Relaxed structures: HfSiC2

Biaxial strain was applied to HfSiC2 in the (0001) plane. Positive strain is tensile. Indices refer to the conventional cell of the ordered crystal (P63mc). The atoms and the rest of the lattice relaxed, so that the only stress is the imposed one.

HfSiC2 (P63mc), -1.6% biaxial strain in the (0001) plane, relaxed in PBEsol:
{"group": "P6_3mc", "cell": {"a": 3.288, "c": 10.884}, "sites": [["C", "2a", 0, 0, 0.485], ["C", "2b", "1/3", "2/3", 0.2652], ["Hf", "2a", 0, 0, 0.1899], ["Si", "2b", "1/3", "2/3", 0.4359]]}

HfSiC2 (P63mc), -0.8% biaxial strain in the (0001) plane, relaxed in PBEsol:
{"group": "P6_3mc", "cell": {"a": 3.315, "c": 10.808}, "sites": [["C", "2a", 0, 0, 0.4849], ["C", "2b", "1/3", "2/3", 0.2642], ["Hf", "2a", 0, 0, 0.191], ["Si", "2b", "1/3", "2/3", 0.4359]]}

HfSiC2 (P63mc), +0.8% biaxial strain in the (0001) plane, relaxed in PBEsol:
{"group": "P6_3mc", "cell": {"a": 3.369, "c": 10.649}, "sites": [["C", "2a", 0, 0, 0.4844], ["C", "2b", "1/3", "2/3", 0.2622], ["Hf", "2a", 0, 0, 0.1933], ["Si", "2b", "1/3", "2/3", 0.436]]}

HfSiC2 (P63mc), +1.6% biaxial strain in the (0001) plane, relaxed in PBEsol:
{"group": "P6_3mc", "cell": {"a": 3.395, "c": 10.565}, "sites": [["C", "2a", 0, 0, 0.4841], ["C", "2b", "1/3", "2/3", 0.2612], ["Hf", "2a", 0, 0, 0.1946], ["Si", "2b", "1/3", "2/3", 0.4361]]}

HfSiC2 (P63mc), +1.6% biaxial strain in the (0001) plane, other dimensions held, relaxed in PBEsol:
{"group": "P6_3mc", "cell": {"a": 3.395, "c": 10.729}, "sites": [["C", "2a", 0, 0, 0.4849], ["C", "2b", "1/3", "2/3", 0.262], ["Hf", "2a", 0, 0, 0.1936], ["Si", "2b", "1/3", "2/3", 0.4355]]}
